Relaxed structures: GaAlO3

In GaAlO3, one Ga atom in 8 was replaced by Ge or Sn. All runs used one cell of 40 atoms, in which the atoms and the lattice relaxed.

Ge substituting for Ga in GaAlO3 (R3c), 1 in 8, spin-polarized, relaxed in PBEsol (VASP):
{"group": "R3", "cell": {"a": 9.823, "c": 13.227}, "sites": [["Al", "3a", 0, 0, 0.1489], ["Al", "3a", 0, 0, 0.649], ["Al", "9b", 0.0028, 0.5011, 0.1495], ["Al", "9b", 0.1673, 0.3357, 0.9835], ["Ga", "3a", 0, 0, 0.3583], ["Ga", "9b", 0.0001, 0.501, 0.3592], ["Ga", "9b", 0.0002, 0.5005, 0.8595], ["Ge", "3a", 0, 0, 0.8616], ["O", "9b", 0.0186, 0.8439, 0.5803], ["O", "9b", 0.0194, 0.3433, 0.5797], ["O", "9b", 0.0195, 0.1766, 0.0797], ["O", "9b", 0.0204, 0.6768, 0.0813], ["O", "9b", 0.1491, 0.6776, 0.5815], ["O", "9b", 0.1555, 0.1467, 0.2471], ["O", "9b", 0.158, 0.4809, 0.0802], ["O", "9b", 0.159, 0.0107, 0.746]]}

Sn substituting for Ga in GaAlO3 (R3c), 1 in 8, relaxed in PBEsol (VASP):
{"group": "R3", "cell": {"a": 9.889, "c": 13.248}, "sites": [["Al", "3a", 0, 0, 0.1479], ["Al", "3a", 0, 0, 0.6484], ["Al", "9b", 0.0072, 0.5033, 0.1491], ["Al", "9b", 0.1689, 0.339, 0.9838], ["Ga", "3a", 0, 0, 0.3574], ["Ga", "9b", 0.0001, 0.5011, 0.8602], ["Ga", "9b", 0.0017, 0.5029, 0.3598], ["O", "9b", 0.0173, 0.8457, 0.58], ["O", "9b", 0.0189, 0.176, 0.0778], ["O", "9b", 0.0194, 0.3436, 0.5789], ["O", "9b", 0.0222, 0.6773, 0.0818], ["O", "9b", 0.137, 0.6783, 0.5823], ["O", "9b", 0.1537, 0.1458, 0.2465], ["O", "9b", 0.159, 0.4815, 0.0794], ["O", "9b", 0.161, 0.0121, 0.7457], ["Sn", "3a", 0, 0, 0.8705]]}
